Tl2VF5 (Cmcm)

The starting structure is that of Tl2AlF5 (Cmcm), with Al replaced by V.

Method
VASP relaxed the atoms and the lattice in PBE+U, with PBE PAW potentials (F, V_pv, Tl_d), a 520 eV cutoff, Gaussian smearing of 0.05 eV, U = 3.25 eV on V d and 4×4×3 k-points along the computed cell's own vectors. r2SCAN was run once at that geometry, with no U, from the same starting spins. The spins are collinear and spin–orbit coupling is left out, so no moment has an orbital part. An atom's moment is the part within a sphere round it, so the atoms' moments needn't add up to the cell's. In a test, such moments on V to Ni lay typically 0.2 to 0.4 μB from measured ordered moments. In a test, a search of spin orders like the one below ended with antiparallel spins for three in four known antiferromagnets, and with parallel ones for seven in eight ferromagnets.

Computing times, on virtual CPUs of a shared Intel Xeon server
Method | k-points | Work | Runs | Total CPU time
PBE+U (VASP) | 4×4×3 | 1 cell of 16 atoms, relaxed | 5 | 2.3 h
r2SCAN (VASP) | 4×4×3 | 1 cell of 16 atoms, fixed geometry | 1 | 54 min
A total includes any relaxation, mostly from another method's geometry, and further runs for band edges, spin states, other properties or references, whose cells and meshes can differ.

The PBE+U formation energy is against the pure elements, each relaxed by the same method but with no U on V. It includes the fitted corrections of Wang et al. (2021) that the Materials Project uses: −0.462 eV for each F and −1.700 eV for each V. In a test on known compounds, such values lay typically 0.05 eV per atom from measured enthalpies, and over 0.18 in one case of ten. It doesn't show whether the crystal is stable against other compounds.

Structure
The crystal is orthorhombic (Cmcm). Its 16-atom cell in JSON:
{"lattice_angstrom": [[4.6808, -4.431, 0.0], [4.6808, 4.431, 0.0], [0.0, 0.0, 8.0227]], "species": ["F", "F", "F", "F", "F", "F", "F", "F", "F", "F", "V", "V", "Tl", "Tl", "Tl", "Tl"], "fractional": [[0.2163, 0.7837, 0.4548], [0.2089, 0.2089, 0.0], [0.0465, 0.9535, 0.75], [0.7911, 0.7911, 0.0], [0.7911, 0.7911, 0.5], [0.2089, 0.2089, 0.5], [0.7837, 0.2163, 0.5452], [0.2163, 0.7837, 0.0452], [0.7837, 0.2163, 0.9548], [0.9535, 0.0465, 0.25], [0.0, 0.0, 0.5], [0.0, 0.0, 0.0], [0.9801, 0.496, 0.75], [0.0199, 0.504, 0.25], [0.504, 0.0199, 0.75], [0.496, 0.9801, 0.25]]}

Spin moments in μB, in the same order of atoms:
PBE+U: 0.00 0.00 0.00 0.00 0.00 0.00 0.00 0.00 0.00 0.00 1.90 −1.90 0.00 0.00 0.00 0.00
r2SCAN: 0.00 0.00 0.00 0.00 0.00 0.00 0.00 0.00 0.00 0.00 1.86 −1.86 0.00 0.00 0.00 0.00

Results
Property | Method and value
Net spin moment of the 16-atom cell | PBE+U gives 0.00 μB, r2SCAN gives 0.00 μB
Formation energy | PBE+U gives −2.666 eV/atom
Volume | PBE+U gives 20.80 Å³ per atom

In PBE+U the state given has antiparallel spins that cancel, and a gap at the computed k-points. Its spins started with sizes of 3 μB on V. The crystal was first relaxed from a start with parallel spins, and one other pattern of signs was then tried at that geometry. That lay 5 meV per atom of V below the first state, so it was relaxed in its turn and is the one given. The first had parallel spins, with a net moment of 4.00 μB for this cell. So small a difference leaves the true order open. The relaxation kept the symmetry of the atoms and their starting spins. Any distortions of under 0.02 Å were then averaged out.